Magnetic moments of LaCrGe3 (P63/mmc)

The starting structure is Materials Project mp-13005.

VASP relaxed the atoms and the lattice in PBE, with PBE PAW potentials (Cr_pv, Ge_d, La), a 520 eV cutoff, Gaussian smearing of 0.1 eV and 5×5×5 k-points along the computed cell's own vectors. The spins are collinear and spin–orbit coupling is left out, so no moment has an orbital part. An atom's moment is the part within a sphere round it, so the atoms' moments needn't add up to the cell's. In a test, such moments on V to Ni lay typically 0.2 to 0.4 μB from measured ordered moments. In a test, a search of spin orders like the one below ended with antiparallel spins for three in four known antiferromagnets, and with parallel ones for seven in eight ferromagnets.

Computing times, on virtual CPUs of a shared Intel Xeon server
Method | k-points | Work | Runs | Total CPU time
PBE (VASP) | 5×5×5 | 1 cell of 10 atoms, relaxed | 6 | 6.9 h
A total includes any relaxation, mostly from another method's geometry, and further runs for band edges, spin states, other properties or references, whose cells and meshes can differ.

The PBE formation energy is against the pure elements, each relaxed by the same method, and has no fitted corrections. In a test on known compounds, such values lay typically 0.05 eV per atom from measured enthalpies, and over 0.18 in one case of ten. It doesn't show whether the crystal is stable against other compounds.

Net spin moment of the 10-atom cell: PBE gives 2.55 μB
Formation energy: PBE gives −0.453 eV/atom
Volume: PBE gives 19.22 Å³ per atom

In PBE the state given has parallel spins, and no gap or one of under 0.1 eV. Its spins started with sizes of 3 μB on Cr. The crystal was first relaxed from a start with parallel spins, and two other patterns of signs were then tried at that geometry. The first state is the one given. The nearest other had antiparallel spins that cancel, and lay 3 meV per atom of Cr above it. So small a difference leaves the true order open. The relaxation kept the symmetry of the atoms and their starting spins. Any distortions of under 0.02 Å were then averaged out.

The crystal is hexagonal, P63/mmc (No. 194), with a = 6.211 Å, c = 5.755 Å. These and the sites are of the conventional cell, and the computed one has 10 atoms.

Element | Site | Position | Spin moment in PBE (μB)
Cr | 2a | 0, 0, 0 | 1.53
Ge | 6h | 0.1915, 0.3831, 1/4 | −0.04
La | 2d | 2/3, 1/3, 1/4 | −0.07

The measured lattice constant a is 6.198 Å at 295 K (Das et al., 2014; the middle of 4 reports), while PBE gives 6.211 Å. The measured lattice constant c is 5.765 Å at 295 K (Das et al., 2014; the middle of 4 reports), while PBE gives 5.755 Å. The measured saturation moment per atom is 0.25 μB (quoted by Rana et al., 2019; the middle of 5 reports; it includes the orbital moment), while PBE gives 0.25 μB. The measured ordered moment of Cr is 1.22 μB (quoted by Lin et al., 2013; the middle of 4 reports; it includes the orbital moment), while PBE gives 1.53 μB. The measured magnetic order is ferromagnetic at 5 K (Bosch-Santos et al., 2021; the middle of 4 reports). The measured saturation moment per atom along c is 0.25 μB at 2 K (Lin et al., 2013; it includes the orbital moment).